Relaxed structures: Bi2S3

In Bi2S3, a fraction x of the S atoms was replaced by Se. Every composition used one cell of 10 atoms with 6 of these sites, and the atoms and the lattice relaxed.

Bi2S3 (C2/m), relaxed in PBE+D3(BJ) (VASP):
{"group": "C2/m", "cell": {"a": 6.95, "b": 4.012, "c": 9.423, "beta": 104.2}, "sites": [["Bi", "4i", 0.0992, 0.5, 0.7972], ["S", "2a", 0, 0, 0], ["S", "4i", 0.2133, 0, 0.639]]}

Bi2Se2S (P2/m), relaxed in PBE+D3(BJ) (VASP):
{"group": "P2/m", "cell": {"a": 7.099, "b": 4.103, "c": 9.677, "beta": 103.75}, "sites": [["Bi", "2m", 0.3978, 0, 0.206], ["Bi", "2n", 0.0967, 0.5, 0.7921], ["S", "2n", 0.2833, 0.5, 0.3564], ["Se", "1a", 0, 0, 0], ["Se", "1e", 0.5, 0.5, 0], ["Se", "2m", 0.2121, 0, 0.624]]}

Bi4Se5S (Pm), relaxed in PBE+D3(BJ) (VASP):
{"group": "Pm", "cell": {"a": 7.14, "b": 4.124, "c": 9.733, "beta": 104.04}, "sites": [["Bi", "1a", 0.3984, 0, 0.2069], ["Bi", "1a", 0.5992, 0, 0.7985], ["Bi", "1b", 0.0999, 0.5, 0.7956], ["Bi", "1b", 0.9051, 0.5, 0.2062], ["S", "1b", 0.283, 0.5, 0.3554], ["Se", "1a", 0.0016, 0, 0.0008], ["Se", "1a", 0.2128, 0, 0.6286], ["Se", "1a", 0.7914, 0, 0.373], ["Se", "1b", 0.5001, 0.5, 0.0046], ["Se", "1b", 0.7087, 0.5, 0.6304]]}

Bi2Se3 (C2/m), relaxed in PBE+D3(BJ) (VASP):
{"group": "C2/m", "cell": {"a": 7.179, "b": 4.145, "c": 9.783, "beta": 104.1}, "sites": [["Bi", "4i", 0.0994, 0.5, 0.7974], ["Se", "2a", 0, 0, 0], ["Se", "4i", 0.2111, 0, 0.6316]]}
